Relaxed structures: Ti

Biaxial strain was applied to pure Ti in the (110) plane. Positive strain is tensile. The atoms and the rest of the lattice relaxed, so that the only stress is the imposed one.

Ti (Fm-3m), -3% biaxial strain in the (110) plane, relaxed in PBE (GPAW):
{"group": "Immm", "cell": {"a": 2.818, "b": 2.993, "c": 3.985}, "sites": [["Ti", "2a", 0, 0, 0]]}

Ti (Fm-3m), -1.5% biaxial strain in the (110) plane, relaxed in PBE (GPAW):
{"group": "Immm", "cell": {"a": 2.862, "b": 2.947, "c": 4.047}, "sites": [["Ti", "2a", 0, 0, 0]]}

Ti (Fm-3m), +1.5% biaxial strain in the (110) plane, relaxed in PBE (GPAW):
{"group": "Immm", "cell": {"a": 2.867, "b": 2.949, "c": 4.17}, "sites": [["Ti", "2a", 0, 0, 0]]}

Ti (Fm-3m), +3% biaxial strain in the (110) plane, relaxed in PBE (GPAW):
{"group": "Immm", "cell": {"a": 2.831, "b": 2.992, "c": 4.232}, "sites": [["Ti", "2a", 0, 0, 0]]}

Ti (Fm-3m), +3% biaxial strain in the (110) plane, other dimensions held, relaxed in PBE (GPAW):
{"group": "Immm", "cell": {"a": 2.905, "b": 2.992, "c": 4.232}, "sites": [["Ti", "2a", 0, 0, 0]]}
